Relaxed structures from a DFT study of Zr on Al's site in AlF3 (R-3c)

They can include metastable forms and reference structures, such as a clean host or a free molecule. Learned potentials proposed many of the starting structures, and made any amorphous part.

A periodic cell (Al15F48Zr, charge +1), relaxed in HSE06:
64
Lattice="-4.884 -8.4593 0 -9.768 0 0 -4.884 -2.8198 -8.323" pbc="T T T"
F -14.268 -9.892 -7.276
F -11.138 -8.158 -7.336
F -16.064 -8.08 -7.277
F -13.598 -7.431 -7.277
F -6.897 -5.587 -7.337
F -11.245 -3.2 -7.337
F -9.176 -9.777 -7.186
F -8.733 -7.344 -7.235
F -11.741 -5.69 -7.235
F -13.626 -4.091 -7.186
F -8.805 -3.911 -7.235
F -6.478 -3.078 -7.189
Al -14.643 -8.468 -6.245
Al -9.763 -8.373 -6.179
Al -12.117 -4.282 -6.178
Al -7.397 -4.288 -6.179
F -10.786 -9.541 -5.256
F -5.873 -4.589 -5.258
F -12.619 -2.811 -5.257
F -15.689 -9.494 -5.209
F -13.23 -8.86 -5.21
F -15.009 -7.047 -5.21
F -10.284 -7.009 -5.196
F -8.317 -5.42 -5.195
F -10.676 -4.512 -5.195
F -8.366 -8.743 -5.112
F -13.137 -5.306 -5.112
F -7.773 -2.892 -5.114
Al -14.643 -5.647 -4.165
Al -9.759 -5.648 -4.165
Al -12.201 -1.418 -4.165
Al -7.317 -1.418 -4.165
F -11.746 -8.403 -3.217
F -6.382 -5.99 -3.218
F -11.153 -2.552 -3.218
F -6.9 -8.485 -3.073
F -8.841 -6.783 -3.134
F -13.646 -6.705 -3.074
F -11.201 -5.875 -3.134
F -9.235 -4.286 -3.134
F -4.509 -4.247 -3.122
F -6.289 -2.436 -3.121
F -8.733 -1.754 -3.075
F -3.83 -1.8 -3.122
Al -12.123 -7.007 -2.151
Al -7.399 -7.014 -2.151
Al -9.756 -2.921 -2.152
Al -4.875 -2.827 -2.085
F -13.044 -8.216 -1.143
F -10.715 -7.384 -1.096
F -5.891 -7.206 -1.143
F -7.777 -5.606 -1.096
F -10.786 -3.951 -1.095
F -5.92 -3.864 -1.054
F -3.454 -3.215 -1.055
F -10.342 -1.518 -1.145
F -5.251 -1.403 -1.054
F -8.276 -8.095 -0.994
F -12.622 -5.707 -0.995
F -8.38 -3.137 -0.994
Al -12.201 -4.237 -0.004
Al -7.317 -4.238 -0.004
Zr -9.761 -0.004 -0.008
Al -4.876 -0.008 -0.004

A periodic cell (Al15F48Zr, net moment 1 μB), relaxed in HSE06:
64
Lattice="-4.884 -8.4593 0 -9.768 0 0 -4.884 -2.8198 -8.323" pbc="T T T"
F -14.267 -9.888 -7.272
F -11.15 -8.157 -7.328
F -16.066 -8.078 -7.272
F -13.603 -7.422 -7.272
F -6.901 -5.583 -7.34
F -11.239 -3.198 -7.333
F -8.733 -7.326 -7.232
F -11.705 -5.712 -7.23
F -8.829 -3.92 -7.234
F -9.16 -9.758 -7.12
F -13.619 -4.189 -7.143
F -6.547 -3.014 -7.134
Al -14.643 -8.465 -6.247
Al -9.756 -8.393 -6.186
Al -12.152 -4.286 -6.197
Al -7.38 -4.253 -6.197
F -5.862 -4.585 -5.259
F -12.625 -2.803 -5.255
F -15.689 -9.49 -5.213
F -10.792 -9.543 -5.241
F -13.232 -8.859 -5.217
F -15.007 -7.048 -5.214
F -10.265 -7.015 -5.199
F -8.323 -5.389 -5.204
F -10.702 -4.526 -5.195
F -8.362 -8.719 -5.079
F -13.116 -5.324 -5.065
F -7.797 -2.9 -5.073
Al -14.645 -5.647 -4.164
Al -9.761 -5.647 -4.163
Al -12.203 -1.417 -4.164
Al -7.32 -1.417 -4.164
F -11.726 -8.394 -3.254
F -6.408 -5.969 -3.263
F -11.16 -2.574 -3.249
F -6.898 -8.49 -3.074
F -8.821 -6.768 -3.132
F -13.66 -6.708 -3.069
F -11.2 -5.904 -3.123
F -9.258 -4.278 -3.128
F -4.516 -4.245 -3.115
F -6.291 -2.434 -3.111
F -8.731 -1.75 -3.087
F -3.834 -1.803 -3.116
Al -12.144 -7.041 -2.131
Al -7.37 -7.007 -2.131
Al -9.767 -2.9 -2.141
Al -4.879 -2.828 -2.081
F -12.977 -8.278 -1.192
F -5.903 -7.105 -1.186
F -10.362 -1.535 -1.207
F -10.695 -7.373 -1.093
F -7.817 -5.582 -1.098
F -10.79 -3.967 -1.095
F -5.919 -3.871 -1.056
F -3.457 -3.215 -1.056
F -5.257 -1.405 -1.056
F -8.284 -8.095 -0.995
F -12.622 -5.709 -0.987
F -8.372 -3.137 -1
Al -12.203 -4.236 -0.003
Al -7.319 -4.237 -0.003
Zr -9.763 -0.007 -0.004
Al -4.878 -0.007 -0.003

A periodic cell (Al15F48Zr, charge -1), relaxed in HSE06:
64
Lattice="-4.884 -8.4593 0 -9.768 0 0 -4.884 -2.8198 -8.323" pbc="T T T"
Zr -9.526 -10.861 -8.019
F -17.595 -10.126 -7.434
F -14.294 -9.876 -7.292
F -16.096 -8.062 -7.281
F -13.737 -7.374 -7.319
F -8.785 -7.375 -7.331
F -11.823 -5.665 -7.269
F -6.934 -5.626 -7.3
F -8.744 -3.897 -7.286
F -11.099 -3.341 -7.266
F -11.387 -8.044 -7.221
F -6.406 -3.108 -7.155
F -13.669 -4.063 -7.06
Al -9.838 -8.616 -6.377
Al -14.694 -8.458 -6.257
Al -12.158 -4.295 -6.175
Al -7.349 -4.249 -6.218
F -15.698 -9.506 -5.204
F -13.274 -8.839 -5.23
F -8.382 -8.835 -5.179
F -10.154 -7.091 -5.231
F -15.072 -7.049 -5.205
F -8.3 -5.346 -5.182
F -10.715 -4.606 -5.202
F -5.876 -4.583 -5.221
F -10.841 -9.587 -5.137
F -13.15 -5.356 -5.102
F -12.581 -2.892 -5.138
F -7.814 -2.884 -5.127
Al -7.363 -9.864 -4.174
Al -9.742 -5.689 -4.186
Al -4.892 -5.647 -4.17
Al -7.373 -1.425 -4.156
F -11.755 -8.418 -3.236
F -11.185 -5.963 -3.161
F -6.375 -5.969 -3.197
F -6.944 -8.458 -3.11
F -13.654 -6.683 -3.139
F -8.792 -6.738 -3.108
F -9.378 -4.234 -3.118
F -4.525 -4.236 -3.121
F -11.222 -2.467 -3.143
F -6.371 -2.477 -3.068
F -3.902 -1.784 -3.13
F -8.79 -1.735 -3.12
Al -12.159 -7.038 -2.164
Al -7.352 -7.023 -2.103
Al -9.825 -2.778 -2.058
Al -4.917 -2.83 -2.082
F -13.172 -8.188 -1.346
F -10.755 -7.425 -1.087
F -5.896 -7.206 -1.133
F -12.615 -5.64 -1.11
F -7.808 -5.6 -1.087
F -10.818 -3.908 -1.059
F -3.477 -3.177 -1.071
F -5.274 -1.406 -1.063
F -8.31 -8.091 -1.007
F -5.932 -3.88 -1.027
F -8.369 -3.134 -1.043
F -10.267 -1.431 -1.042
Al -7.396 -4.213 -0.009
Al -2.476 -4.236 -0.01
Al -4.878 -0.015 -0.004

A periodic cell (Al15F48Zr, charge +1), relaxed in DD-RSH-CAM:
64
Lattice="-4.884 -8.4593 0 -9.768 0 0 -4.884 -2.8198 -8.323" pbc="T T T"
Zr -14.643 -2.831 -8.32
F -11.068 -8.063 -7.357
F -7.015 -5.575 -7.355
F -11.197 -3.306 -7.357
F -14.413 -9.891 -7.279
F -15.993 -7.958 -7.279
F -13.528 -7.554 -7.281
F -9.269 -9.773 -7.17
F -8.663 -7.435 -7.212
F -11.854 -5.705 -7.21
F -13.578 -4.008 -7.172
F -8.762 -3.805 -7.21
F -6.434 -3.162 -7.173
Al -14.643 -8.467 -6.245
Al -9.762 -8.371 -6.175
Al -12.119 -4.284 -6.176
Al -7.399 -4.287 -6.175
F -10.856 -9.446 -5.269
F -5.921 -4.699 -5.271
F -12.498 -2.796 -5.272
F -15.761 -9.371 -5.211
F -13.301 -8.983 -5.212
F -14.867 -7.046 -5.213
F -10.187 -7.009 -5.195
F -8.365 -5.337 -5.193
F -10.725 -4.594 -5.195
F -8.437 -8.837 -5.091
F -13.182 -5.197 -5.089
F -7.658 -2.907 -5.091
Al -14.643 -5.647 -4.166
Al -9.76 -5.647 -4.166
Al -12.202 -1.418 -4.165
Al -7.317 -1.418 -4.166
F -11.861 -8.388 -3.239
F -6.336 -6.099 -3.24
F -11.082 -2.458 -3.24
F -7.019 -8.499 -3.058
F -8.795 -6.7 -3.137
F -13.599 -6.595 -3.059
F -11.153 -5.957 -3.138
F -9.331 -4.286 -3.137
F -4.651 -4.249 -3.117
F -6.218 -2.311 -3.119
F -3.758 -1.924 -3.119
F -8.663 -1.848 -3.061
Al -12.118 -7.007 -2.157
Al -7.402 -7.01 -2.156
Al -9.757 -2.924 -2.156
Al -4.876 -2.828 -2.085
F -13.086 -8.132 -1.158
F -5.942 -7.287 -1.159
F -10.25 -1.522 -1.16
F -10.758 -7.49 -1.121
F -7.663 -5.59 -1.121
F -10.855 -3.861 -1.12
F -3.526 -3.337 -1.052
F -5.106 -1.404 -1.052
F -8.322 -7.988 -0.974
F -12.504 -5.721 -0.975
F -5.99 -3.741 -1.05
F -8.45 -3.232 -0.975
Al -12.201 -4.237 -0.004
Al -7.318 -4.237 -0.004
Al -4.875 -0.008 -0.004

A periodic cell (Al15F48Zr, net moment 1 μB), relaxed in DD-RSH-CAM:
64
Lattice="-4.884 -8.4593 0 -9.768 0 0 -4.884 -2.8198 -8.323" pbc="T T T"
Zr -14.644 -2.827 -8.321
F -11.082 -8.075 -7.355
F -7.012 -5.571 -7.358
F -11.2 -3.297 -7.356
F -14.408 -9.884 -7.278
F -15.994 -7.96 -7.276
F -13.537 -7.545 -7.277
F -8.664 -7.413 -7.206
F -11.808 -5.733 -7.197
F -8.796 -3.819 -7.2
F -9.243 -9.775 -7.085
F -13.585 -4.108 -7.107
F -6.49 -3.088 -7.102
Al -14.644 -8.465 -6.246
Al -9.756 -8.397 -6.182
Al -12.148 -4.286 -6.186
Al -7.381 -4.253 -6.186
F -10.865 -9.453 -5.258
F -5.907 -4.695 -5.273
F -12.508 -2.787 -5.268
F -15.759 -9.368 -5.213
F -13.304 -8.983 -5.218
F -14.867 -7.049 -5.214
F -10.177 -7.016 -5.199
F -8.364 -5.315 -5.197
F -10.741 -4.597 -5.191
F -8.429 -8.804 -5.053
F -13.156 -5.225 -5.039
F -7.693 -2.916 -5.044
Al -14.645 -5.646 -4.164
Al -9.762 -5.647 -4.164
Al -12.204 -1.417 -4.164
Al -7.319 -1.417 -4.164
F -11.831 -8.378 -3.283
F -6.367 -6.069 -3.289
F -11.094 -2.489 -3.275
F -7.015 -8.506 -3.06
F -8.782 -6.696 -3.137
F -13.616 -6.599 -3.055
F -11.159 -5.978 -3.132
F -9.346 -4.278 -3.13
F -4.656 -4.244 -3.114
F -6.219 -2.31 -3.109
F -3.763 -1.925 -3.115
F -8.658 -1.84 -3.069
Al -12.142 -7.039 -2.141
Al -7.375 -7.007 -2.142
Al -9.766 -2.897 -2.147
Al -4.879 -2.828 -2.082
F -13.033 -8.204 -1.226
F -5.938 -7.186 -1.222
F -10.279 -1.519 -1.243
F -10.727 -7.474 -1.128
F -7.714 -5.561 -1.131
F -10.859 -3.88 -1.122
F -5.986 -3.748 -1.05
F -3.528 -3.333 -1.052
F -5.114 -1.409 -1.05
F -8.323 -7.996 -0.972
F -12.511 -5.721 -0.971
F -8.441 -3.218 -0.973
Al -12.203 -4.237 -0.002
Al -7.319 -4.237 -0.002
Al -4.877 -0.007 -0.002

A periodic cell (Al15F48Zr, charge -1), relaxed in DD-RSH-CAM:
64
Lattice="-4.884 -8.4593 0 -9.768 0 0 -4.884 -2.8198 -8.323" pbc="T T T"
Zr -9.52 -10.871 -8.023
F -17.588 -10.146 -7.462
F -14.446 -9.883 -7.289
F -16.049 -7.965 -7.273
F -13.66 -7.511 -7.323
F -8.73 -7.475 -7.325
F -11.964 -5.663 -7.262
F -7.066 -5.618 -7.315
F -8.713 -3.774 -7.259
F -11.094 -3.428 -7.295
F -11.27 -7.931 -7.236
F -6.344 -3.2 -7.154
F -13.654 -3.989 -7.006
Al -9.831 -8.605 -6.355
Al -14.703 -8.465 -6.256
Al -12.163 -4.29 -6.171
Al -7.351 -4.243 -6.223
F -15.761 -9.39 -5.188
F -13.336 -8.956 -5.241
F -8.444 -8.938 -5.165
F -10.043 -7.091 -5.221
F -14.935 -7.048 -5.215
F -8.355 -5.249 -5.185
F -10.764 -4.705 -5.221
F -5.932 -4.694 -5.235
F -10.903 -9.457 -5.15
F -13.193 -5.249 -5.076
F -12.449 -2.88 -5.142
F -7.683 -2.884 -5.114
Al -7.361 -9.869 -4.167
Al -9.741 -5.684 -4.189
Al -4.893 -5.646 -4.172
Al -7.371 -1.418 -4.158
F -11.877 -8.406 -3.249
F -11.132 -6.052 -3.17
F -6.315 -6.086 -3.201
F -7.077 -8.468 -3.096
F -13.596 -6.568 -3.137
F -8.734 -6.627 -3.102
F -9.481 -4.228 -3.132
F -4.664 -4.234 -3.123
F -11.162 -2.37 -3.141
F -6.303 -2.354 -3.071
F -3.839 -1.895 -3.13
F -8.725 -1.829 -3.109
Al -12.162 -7.031 -2.172
Al -7.353 -7.03 -2.095
Al -9.818 -2.787 -2.063
Al -4.916 -2.828 -2.082
F -13.25 -8.081 -1.377
F -10.818 -7.531 -1.11
F -5.954 -7.324 -1.123
F -12.5 -5.645 -1.103
F -7.677 -5.596 -1.087
F -10.874 -3.818 -1.06
F -3.54 -3.295 -1.075
F -5.144 -1.41 -1.055
F -8.385 -7.985 -0.995
F -5.992 -3.763 -1.025
F -8.429 -3.247 -1.043
F -10.155 -1.444 -1.047
Al -7.387 -4.216 -0.005
Al -2.476 -4.244 -0.011
Al -4.904 -0.013 -0.001

A periodic cell (Al15F48Zr, charge -3), relaxed in DD-RSH-CAM:
64
Lattice="-4.884 -8.4593 0 -9.768 0 0 -4.884 -2.8198 -8.323" pbc="T T T"
Al -17.036 -7.123 -8.319
Zr -5.425 -3.181 -8.291
F -11.841 -10.367 -7.642
F -8.663 -7.664 -7.365
F -14.371 -9.925 -7.251
F -15.971 -8.124 -7.274
F -13.523 -7.57 -7.309
F -11.853 -5.707 -7.25
F -8.715 -3.833 -7.259
F -11.092 -3.339 -7.311
F -11.066 -7.979 -7.241
F -13.526 -3.92 -7.171
F -9.413 -9.955 -7.142
F -7.126 -5.896 -7.121
Al -7.1 -4.193 -6.36
Al -14.584 -8.51 -6.249
Al -9.709 -8.527 -6.243
Al -12.156 -4.269 -6.244
F -15.652 -9.431 -5.179
F -13.211 -8.922 -5.217
F -8.326 -8.945 -5.194
F -14.851 -7.079 -5.238
F -9.918 -7.031 -5.248
F -8.334 -5.09 -5.174
F -10.795 -4.696 -5.216
F -12.417 -2.842 -5.207
F -7.512 -2.824 -5.192
F -10.763 -9.375 -5.109
F -13.171 -5.24 -5.124
F -5.861 -4.706 -5.074
Al -9.685 -5.566 -4.161
Al -7.264 -1.465 -4.165
Al -14.587 -5.683 -4.145
Al -12.142 -1.443 -4.144
F -7.064 -8.429 -3.221
F -8.64 -6.56 -3.184
F -11.083 -6.191 -3.158
F -6.271 -6.072 -3.247
F -8.614 -1.921 -3.199
F -3.768 -1.924 -3.151
F -11.852 -8.519 -3.12
F -13.534 -6.664 -3.139
F -4.498 -4.298 -3.058
F -9.511 -4.229 -3.074
F -11.098 -2.379 -3.142
F -6.165 -2.418 -3.097
Al -12.178 -7.133 -2.056
Al -7.311 -7.034 -2.141
Al -4.798 -2.861 -2.063
Al -9.726 -2.547 -1.826
F -5.813 -7.345 -1.412
F -8.55 -7.851 -1.2
F -13.192 -8.042 -1.052
F -12.431 -5.671 -1.092
F -7.534 -5.628 -1.092
F -8.234 -3.365 -1.073
F -5.091 -1.439 -1.061
F -10.827 -7.548 -0.998
F -10.788 -3.866 -0.971
F -5.847 -3.811 -1
F -3.472 -3.357 -1.032
F -2.138 -1.144 -0.893
Al -7.248 -4.284 -0.002
Al -4.783 -0.033 -0.002

A periodic cell (Al15F48Zr, charge -3), relaxed in HSE06:
64
Lattice="-4.884 -8.4593 0 -9.768 0 0 -4.884 -2.8198 -8.323" pbc="T T T"
Al -12.132 -7.087 -8.32
Zr -5.406 -3.196 -8.31
F -11.85 -10.405 -7.631
F -14.277 -9.915 -7.251
F -16.05 -8.25 -7.271
F -8.729 -7.533 -7.343
F -13.599 -7.443 -7.311
F -8.775 -3.916 -7.286
F -11.168 -3.224 -7.3
F -9.321 -9.941 -7.189
F -11.141 -8.056 -7.22
F -11.708 -5.692 -7.249
F -13.58 -4.057 -7.181
F -6.95 -5.922 -7.123
Al -7.095 -4.17 -6.375
Al -14.598 -8.501 -6.247
Al -9.71 -8.526 -6.248
Al -12.161 -4.27 -6.237
F -15.596 -9.535 -5.166
F -8.274 -8.851 -5.196
F -13.149 -8.807 -5.233
F -14.981 -7.077 -5.228
F -10.04 -7.028 -5.234
F -8.274 -5.182 -5.198
F -10.74 -4.568 -5.203
F -12.56 -2.844 -5.201
F -7.645 -2.815 -5.202
F -10.702 -9.495 -5.124
F -13.097 -5.36 -5.124
F -5.765 -4.581 -5.071
Al -9.678 -5.554 -4.162
Al -7.266 -1.458 -4.171
Al -14.58 -5.678 -4.142
Al -12.148 -1.445 -4.134
F -6.931 -8.419 -3.214
F -8.678 -6.647 -3.205
F -6.316 -5.958 -3.223
F -8.677 -1.772 -3.203
F -11.715 -8.506 -3.134
F -13.593 -6.776 -3.147
F -11.138 -6.077 -3.141
F -4.363 -4.299 -3.06
F -9.37 -4.211 -3.075
F -11.169 -2.489 -3.136
F -6.225 -2.523 -3.105
F -3.834 -1.812 -3.132
Al -12.189 -7.139 -2.057
Al -7.308 -7.021 -2.127
Al -4.808 -2.87 -2.06
Al -9.735 -2.559 -1.825
F -5.773 -7.244 -1.364
F -8.545 -7.937 -1.23
F -13.136 -8.182 -1.064
F -12.595 -5.69 -1.08
F -7.678 -5.622 -1.073
F -8.124 -3.234 -1.085
F -5.238 -1.449 -1.053
F -10.802 -7.426 -0.98
F -10.741 -4.002 -0.993
F -5.786 -3.945 -1.012
F -3.432 -3.271 -1.018
F -2.1 -1.168 -0.905
Al -12.155 -4.32 -0.001
Al -4.816 -0.029 -0.001

A periodic cell (Al15F48Zr, charge -2, net moment 1 μB), relaxed in HSE06:
64
Lattice="-4.884 -8.4593 0 -9.768 0 0 -4.884 -2.8198 -8.323" pbc="T T T"
Al -12.279 -7.041 -8.315
Zr -9.509 -10.842 -8.038
F -17.498 -10.041 -7.541
F -14.304 -9.872 -7.286
F -16.087 -8.024 -7.264
F -13.755 -7.353 -7.312
F -8.778 -7.301 -7.322
F -11.79 -5.687 -7.252
F -6.924 -5.613 -7.314
F -8.776 -3.907 -7.274
F -11.104 -3.358 -7.272
F -11.441 -8.061 -7.195
F -6.473 -3.115 -7.219
F -13.657 -4.154 -7.066
Al -9.81 -8.69 -6.39
Al -14.697 -8.454 -6.254
Al -12.182 -4.3 -6.185
Al -7.34 -4.237 -6.236
F -15.683 -9.506 -5.192
F -13.278 -8.842 -5.235
F -15.064 -7.054 -5.187
F -10.163 -7.083 -5.226
F -8.308 -5.329 -5.187
F -10.729 -4.598 -5.198
F -5.872 -4.592 -5.229
F -10.842 -9.59 -5.092
F -8.335 -8.768 -5.131
F -13.139 -5.366 -5.052
F -12.566 -2.883 -5.15
F -7.807 -2.883 -5.122
Al -7.364 -9.863 -4.177
Al -9.76 -5.7 -4.196
Al -4.897 -5.653 -4.154
Al -7.375 -1.418 -4.15
F -11.751 -8.387 -3.282
F -11.201 -5.971 -3.154
F -6.409 -5.956 -3.226
F -6.944 -8.471 -3.085
F -13.688 -6.704 -3.088
F -8.799 -6.74 -3.11
F -9.387 -4.24 -3.118
F -4.543 -4.24 -3.11
F -11.227 -2.481 -3.148
F -3.911 -1.796 -3.138
F -8.799 -1.746 -3.137
F -6.389 -2.476 -3.041
Al -12.164 -7.069 -2.131
Al -7.361 -7.019 -2.096
Al -9.823 -2.781 -2.054
Al -4.924 -2.83 -2.076
F -13.013 -8.329 -1.332
F -5.934 -7.139 -1.159
F -10.696 -7.394 -1.113
F -12.614 -5.62 -1.134
F -7.851 -5.581 -1.095
F -10.815 -3.917 -1.057
F -3.469 -3.165 -1.09
F -10.271 -1.447 -1.062
F -5.276 -1.402 -1.067
F -8.318 -8.095 -0.999
F -5.929 -3.885 -1.017
F -8.361 -3.139 -1.043
Al -2.486 -4.234 -0.007
Al -4.892 -0.011 0.001

A periodic cell (Al15F48Zr, charge -2, net moment 1 μB), relaxed in DD-RSH-CAM:
64
Lattice="-4.884 -8.4593 0 -9.768 0 0 -4.884 -2.8198 -8.323" pbc="T T T"
Al -12.271 -7.038 -8.312
Al -9.798 -2.826 -8.32
Zr -9.512 -10.848 -8.023
F -17.488 -10.079 -7.554
F -14.443 -9.878 -7.287
F -16.049 -7.948 -7.259
F -13.687 -7.49 -7.323
F -8.73 -7.404 -7.315
F -7.059 -5.615 -7.324
F -11.093 -3.437 -7.3
F -11.323 -7.935 -7.203
F -11.933 -5.672 -7.248
F -8.746 -3.786 -7.245
F -6.404 -3.216 -7.214
F -13.654 -4.071 -6.991
Al -9.809 -8.69 -6.38
Al -14.708 -8.465 -6.257
Al -12.185 -4.284 -6.177
Al -7.343 -4.238 -6.238
F -13.334 -8.96 -5.255
F -15.742 -9.394 -5.175
F -14.924 -7.055 -5.201
F -10.06 -7.078 -5.215
F -8.357 -5.237 -5.181
F -10.773 -4.685 -5.215
F -5.922 -4.699 -5.244
F -10.892 -9.454 -5.096
F -8.402 -8.864 -5.113
F -12.448 -2.867 -5.148
F -7.671 -2.884 -5.112
F -13.173 -5.262 -5.021
Al -7.364 -9.865 -4.171
Al -9.759 -5.693 -4.198
Al -4.897 -5.651 -4.159
Al -7.369 -1.411 -4.157
F -11.876 -8.375 -3.295
F -6.359 -6.065 -3.242
F -11.158 -6.044 -3.169
F -7.075 -8.48 -3.078
F -13.64 -6.593 -3.083
F -8.753 -6.635 -3.098
F -9.483 -4.236 -3.127
F -4.681 -4.236 -3.113
F -11.17 -2.388 -3.148
F -3.85 -1.902 -3.135
F -8.732 -1.839 -3.129
F -6.321 -2.354 -3.043
Al -12.164 -7.054 -2.147
Al -7.363 -7.024 -2.095
Al -9.819 -2.791 -2.062
Al -4.922 -2.827 -2.075
F -13.102 -8.218 -1.365
F -5.966 -7.271 -1.184
F -10.749 -7.5 -1.145
F -12.506 -5.631 -1.124
F -7.713 -5.578 -1.094
F -10.874 -3.829 -1.058
F -3.532 -3.285 -1.088
F -10.166 -1.458 -1.072
F -5.145 -1.407 -1.056
F -8.377 -7.994 -0.98
F -5.987 -3.769 -1.015
F -8.421 -3.242 -1.042
Al -2.487 -4.252 -0.006

A periodic cell (Al15F48Zr, charge -2, atomic moments summing to 0.7 μB), relaxed in r2SCAN:
64
Lattice="-4.884 -8.4593 0 -9.768 0 0 -4.884 -2.8198 -8.323" pbc="T T T"
Al -12.276 -7.041 -8.314
Zr -9.51 -10.843 -8.033
F -17.481 -10.034 -7.536
F -14.292 -9.871 -7.284
F -16.089 -8.028 -7.265
F -13.754 -7.34 -7.304
F -8.792 -7.299 -7.324
F -11.77 -5.689 -7.252
F -6.916 -5.618 -7.311
F -8.787 -3.922 -7.275
F -11.108 -3.354 -7.27
F -11.442 -8.067 -7.184
F -6.493 -3.11 -7.234
F -13.658 -4.175 -7.078
Al -9.813 -8.681 -6.388
Al -14.696 -8.452 -6.252
Al -12.18 -4.304 -6.185
Al -7.343 -4.24 -6.238
F -15.679 -9.517 -5.195
F -13.275 -8.83 -5.231
F -15.08 -7.055 -5.182
F -10.171 -7.086 -5.229
F -8.305 -5.339 -5.187
F -10.724 -4.59 -5.196
F -5.871 -4.583 -5.228
F -10.837 -9.585 -5.098
F -8.333 -8.757 -5.141
F -13.135 -5.379 -5.056
F -12.576 -2.887 -5.149
F -7.814 -2.88 -5.127
Al -7.365 -9.863 -4.18
Al -9.761 -5.699 -4.194
Al -4.897 -5.651 -4.152
Al -7.374 -1.416 -4.151
F -11.741 -8.386 -3.281
F -11.209 -5.963 -3.156
F -6.41 -5.938 -3.214
F -6.932 -8.467 -3.095
F -13.691 -6.715 -3.087
F -8.803 -6.746 -3.11
F -9.378 -4.24 -3.117
F -4.524 -4.237 -3.112
F -11.231 -2.491 -3.15
F -3.913 -1.781 -3.134
F -8.801 -1.74 -3.136
F -6.391 -2.485 -3.049
Al -12.165 -7.069 -2.129
Al -7.362 -7.021 -2.096
Al -9.822 -2.78 -2.054
Al -4.923 -2.829 -2.077
F -12.998 -8.345 -1.322
F -5.929 -7.133 -1.159
F -10.691 -7.379 -1.11
F -12.629 -5.62 -1.134
F -7.86 -5.585 -1.088
F -10.809 -3.926 -1.056
F -3.465 -3.155 -1.088
F -10.286 -1.442 -1.061
F -5.294 -1.401 -1.069
F -8.317 -8.107 -1.004
F -5.924 -3.897 -1.019
F -8.355 -3.132 -1.043
Al -2.487 -4.235 -0.008
Al -4.894 -0.011 0
